Relaxed structures: Mo3VTe8

Biaxial strain was applied to Mo3VTe8 in the (0001) plane. Positive strain is tensile. The atoms and the rest of the lattice relaxed, so that the only stress is the imposed one.

Mo3VTe8 (P-6m2), spin-polarized, relaxed in rev-vdW-DF2 (VASP):
{"group": "P-6m2", "cell": {"a": 3.546, "c": 27.834}, "sites": [["Mo", "1e", "2/3", "1/3", 0], ["Mo", "2h", "1/3", "2/3", 0.2522], ["Te", "2h", "1/3", "2/3", 0.0651], ["Te", "2h", "1/3", "2/3", 0.4372], ["Te", "2i", "2/3", "1/3", 0.1871], ["Te", "2i", "2/3", "1/3", 0.3172], ["V", "1f", "2/3", "1/3", 0.5]]}

Mo3VTe8 (P-6m2), -3% biaxial strain in the (0001) plane, spin-polarized, relaxed in rev-vdW-DF2 (VASP):
{"group": "P-6m2", "cell": {"a": 3.439, "c": 28.422}, "sites": [["Mo", "1e", "2/3", "1/3", 0], ["Mo", "2h", "1/3", "2/3", 0.2511], ["Te", "2h", "1/3", "2/3", 0.0652], ["Te", "2h", "1/3", "2/3", 0.4368], ["Te", "2i", "2/3", "1/3", 0.1859], ["Te", "2i", "2/3", "1/3", 0.3164], ["V", "1f", "2/3", "1/3", 0.5]]}

Mo3VTe8 (P-6m2), -1.5% biaxial strain in the (0001) plane, spin-polarized, relaxed in rev-vdW-DF2 (VASP):
{"group": "P-6m2", "cell": {"a": 3.492, "c": 28.096}, "sites": [["Mo", "1e", "2/3", "1/3", 0], ["Mo", "2h", "1/3", "2/3", 0.2519], ["Te", "2h", "1/3", "2/3", 0.0652], ["Te", "2h", "1/3", "2/3", 0.4371], ["Te", "2i", "2/3", "1/3", 0.1867], ["Te", "2i", "2/3", "1/3", 0.3171], ["V", "1f", "2/3", "1/3", 0.5]]}

Mo3VTe8 (P-6m2), +1.5% biaxial strain in the (0001) plane, spin-polarized, relaxed in rev-vdW-DF2 (VASP):
{"group": "P-6m2", "cell": {"a": 3.599, "c": 27.508}, "sites": [["Mo", "1e", "2/3", "1/3", 0], ["Mo", "2h", "1/3", "2/3", 0.2529], ["Te", "2h", "1/3", "2/3", 0.0652], ["Te", "2h", "1/3", "2/3", 0.4371], ["Te", "2i", "2/3", "1/3", 0.1877], ["Te", "2i", "2/3", "1/3", 0.3179], ["V", "1f", "2/3", "1/3", 0.5]]}

Mo3VTe8 (P-6m2), +3% biaxial strain in the (0001) plane, spin-polarized, relaxed in rev-vdW-DF2 (VASP):
{"group": "P-6m2", "cell": {"a": 3.652, "c": 27.295}, "sites": [["Mo", "1e", "2/3", "1/3", 0], ["Mo", "2h", "1/3", "2/3", 0.2526], ["Te", "2h", "1/3", "2/3", 0.065], ["Te", "2h", "1/3", "2/3", 0.4372], ["Te", "2i", "2/3", "1/3", 0.1876], ["Te", "2i", "2/3", "1/3", 0.3175], ["V", "1f", "2/3", "1/3", 0.5]]}

Mo3VTe8 (P-6m2), +3% biaxial strain in the (0001) plane, other dimensions held, spin-polarized, relaxed in rev-vdW-DF2 (VASP):
{"group": "P-6m2", "cell": {"a": 3.652, "c": 27.833}, "sites": [["Mo", "1e", "2/3", "1/3", 0], ["Mo", "2h", "1/3", "2/3", 0.2526], ["Te", "2h", "1/3", "2/3", 0.0638], ["Te", "2h", "1/3", "2/3", 0.4381], ["Te", "2i", "2/3", "1/3", 0.1887], ["Te", "2i", "2/3", "1/3", 0.3163], ["V", "1f", "2/3", "1/3", 0.5]]}
